Relaxed structures: Ba2LaTaO6

In Ba2LaTaO6, a fraction x of the Ba atoms was replaced by Sr. Every composition used one cell of 10 atoms with 2 of these sites, and the atoms and the lattice relaxed.

Ba2LaTaO6 (R-3), relaxed in MS1 (VASP):
{"group": "R-3", "cell": {"a": 6.157, "c": 14.847}, "sites": [["Ba", "6c", 0, 0, 0.2525], ["La", "3a", 0, 0, 0], ["O", "18f", 0.0333, 0.4558, 0.2444], ["Ta", "3b", 0, 0, 0.5]]}

BaSrLaTaO6 (R3), relaxed in PBEsol (our DFT code):
{"group": "R3", "cell": {"a": 6.079, "c": 14.481}, "sites": [["Ba", "3a", 0, 0, 0.75], ["La", "3a", 0, 0, 0.0013], ["O", "9b", 0.0351, 0.4282, 0.2432], ["O", "9b", 0.1165, 0.7413, 0.0828], ["Sr", "3a", 0, 0, 0.2693], ["Ta", "3a", 0, 0, 0.5016]]}

BaSrLaTaO6 (R3), relaxed in LDA (VASP):
{"group": "R3", "cell": {"a": 6.042, "c": 14.328}, "sites": [["Ba", "3a", 0, 0, 0.7499], ["La", "3a", 0, 0, 0.0011], ["O", "9b", 0.0348, 0.4263, 0.2438], ["O", "9b", 0.115, 0.7396, 0.0826], ["Sr", "3a", 0, 0, 0.2685], ["Ta", "3a", 0, 0, 0.5016]]}

BaSrLaTaO6 (R3), relaxed in MS1 (VASP):
{"group": "R3", "cell": {"a": 6.118, "c": 14.661}, "sites": [["Ba", "3a", 0, 0, 0.7511], ["La", "3a", 0, 0, 0.0021], ["O", "9b", 0.0346, 0.4324, 0.2422], ["O", "9b", 0.1189, 0.7447, 0.0833], ["Sr", "3a", 0, 0, 0.2683], ["Ta", "3a", 0, 0, 0.5017]]}

Sr2LaTaO6 (R-3), relaxed in r2SCAN (our DFT code):
{"group": "R-3", "cell": {"a": 6.066, "c": 14.355}, "sites": [["La", "3a", 0, 0, 0], ["O", "18f", 0.0425, 0.4293, 0.2479], ["Sr", "6c", 0, 0, 0.2633], ["Ta", "3b", 0, 0, 0.5]]}

Sr2LaTaO6 (R-3), relaxed in LDA (VASP):
{"group": "R-3", "cell": {"a": 6.0, "c": 14.12}, "sites": [["La", "3a", 0, 0, 0], ["O", "18f", 0.0423, 0.4264, 0.249], ["Sr", "6c", 0, 0, 0.2644], ["Ta", "3b", 0, 0, 0.5]]}

Sr2LaTaO6 (R-3), relaxed in MS1 (VASP):
{"group": "R-3", "cell": {"a": 6.075, "c": 14.432}, "sites": [["La", "3a", 0, 0, 0], ["O", "18f", 0.0409, 0.4308, 0.2476], ["Sr", "6c", 0, 0, 0.2628], ["Ta", "3b", 0, 0, 0.5]]}
